Relaxed structures: WMo3Te8

A uniaxial stress strained WMo3Te8 along [100]. Positive strain is tensile. Indices refer to the conventional cell of the ordered crystal (Imm2). On the hexagonal axes of the simpler crystal in which Mo and W aren't told apart, [100] is of the type <11-20>. The atoms and the rest of the lattice relaxed, so that the only stress is the imposed one.

WMo3Te8 (Imm2), -0.75% uniaxial strain along [100], relaxed in rev-vdW-DF2 (VASP):
{"group": "Imm2", "cell": {"a": 3.509, "b": 28.174, "c": 6.132}, "sites": [["Mo", "2a", 0, 0, 0.3324], ["Mo", "4d", 0, 0.25, 0.6667], ["Te", "4d", 0, 0.0647, 0.6653], ["Te", "4d", 0, 0.1854, 0.3341], ["Te", "4d", 0, 0.3146, 0.3342], ["Te", "4d", 0, 0.4352, 0.6664], ["W", "2b", 0, 0.5, 0.3341]]}

WMo3Te8 (Imm2), -1.5% uniaxial strain along [100], relaxed in rev-vdW-DF2 (VASP):
{"group": "Imm2", "cell": {"a": 3.482, "b": 28.222, "c": 6.142}, "sites": [["Mo", "2a", 0, 0, 0.3326], ["Mo", "4d", 0, 0.25, 0.6666], ["Te", "4d", 0, 0.0647, 0.6647], ["Te", "4d", 0, 0.1854, 0.3347], ["Te", "4d", 0, 0.3146, 0.3347], ["Te", "4d", 0, 0.4352, 0.6659], ["W", "2b", 0, 0.5, 0.3343]]}

WMo3Te8 (Imm2), -2.25% uniaxial strain along [100], relaxed in rev-vdW-DF2 (VASP):
{"group": "Imm2", "cell": {"a": 3.456, "b": 28.265, "c": 6.148}, "sites": [["Mo", "2a", 0, 0, 0.3317], ["Mo", "4d", 0, 0.25, 0.6671], ["Te", "4d", 0, 0.0647, 0.6636], ["Te", "4d", 0, 0.1854, 0.3357], ["Te", "4d", 0, 0.3146, 0.3358], ["Te", "4d", 0, 0.4351, 0.6648], ["W", "2b", 0, 0.5, 0.3343]]}

WMo3Te8 (Imm2), -2.25% uniaxial strain along [100], other dimensions held, relaxed in rev-vdW-DF2 (VASP):
{"group": "Imm2", "cell": {"a": 3.456, "b": 28.134, "c": 6.123}, "sites": [["Mo", "2a", 0, 0, 0.3315], ["Mo", "4d", 0, 0.2499, 0.6671], ["Te", "4d", 0, 0.065, 0.6639], ["Te", "4d", 0, 0.1851, 0.335], ["Te", "4d", 0, 0.3151, 0.3361], ["Te", "4d", 0, 0.4347, 0.6649], ["W", "2b", 0, 0.5, 0.3346]]}
